Pt4Pd5Zn4 (I4/m)

The starting structure is a calculated one from the Alexandria database (agm005710766).

Method
The geometry is from r2SCAN (our DFT code, 500 eV cutoff) under symmetry constraints. Single-point runs followed with the hybrid HSE06 (our DFT code). Values from PBEsol (our DFT code) and the machine-learned potential PET-OMat-S follow a separate relaxation.

Computing times, on virtual CPUs of a shared AMD EPYC server
Method | k-points | One run
r2SCAN (our DFT code) | 8×8×8 | 91 s on 2 CPUs
r2SCAN (VASP) | 8×8×8 | not given
PBEsol (our DFT code) | 8×8×8 | 95 s on 1 CPU
HSE06 (our DFT code) | 8×8×8 | 72 s on 16 CPUs
HISS (our DFT code) | 8×8×8 | 77 s on 16 CPUs
PET-OMat-S | n/a | under 1 s on 1 CPU
One run is the wall time to compute the 13-atom cell from scratch, at fixed geometry with those k-points, plus any analysis of its bands, orbitals and charges, which differs between methods.

HSE06 tends to make a metal's bands too wide and its moments too large, so a GGA is often nearer to measurement. The density of states is a broadened average over interpolated bands, and can be 20% or more from the value at the Fermi level itself.

Structure
The crystal is tetragonal (I4/m). Its primitive cell in POSCAR format:
Pt4Pd5Zn4
1.0
-4.837 4.837 2.0101
4.837 -4.837 2.0101
4.837 4.837 -2.0101
Zn Pd Pt
4 5 4
Direct
0.1331 0.2306 0.3637
0.8669 0.7694 0.6363
0.7694 0.1331 0.9025
0.2306 0.8669 0.0975
0 0 0
0.3107 0.4304 0.7412
0.6893 0.5696 0.2589
0.5696 0.3107 0.8803
0.4304 0.6893 0.1197
0.0941 0.6123 0.7064
0.9059 0.3877 0.2936
0.3877 0.0941 0.4818
0.6123 0.9059 0.5182

Properties
Formation energy (eV/atom): r2SCAN gives −0.412, PBEsol gives −0.379, PET-OMat-S gives −0.387
Volume per atom (Å³): r2SCAN gives 14.47, PBEsol gives 14.22, PET-OMat-S gives 14.92
Bulk modulus (GPa): PBEsol gives 201, PET-OMat-S gives 166
Density of states within 0.4 eV of E_F (states/eV per atom): r2SCAN gives 0.61, HSE06 gives 0.44, PBEsol gives 0.66
Shear modulus (GPa): PBEsol gives 58, PET-OMat-S gives 50
Debye temperature from elasticity (K): PBEsol gives 281, PET-OMat-S gives 262

It has no band gap in r2SCAN, and the states at the Fermi level are mainly Pt d and Pd d. It has none in HSE06 or HISS either.

Stability
At 0 K, PBEsol finds no imaginary vibration at the zone centre.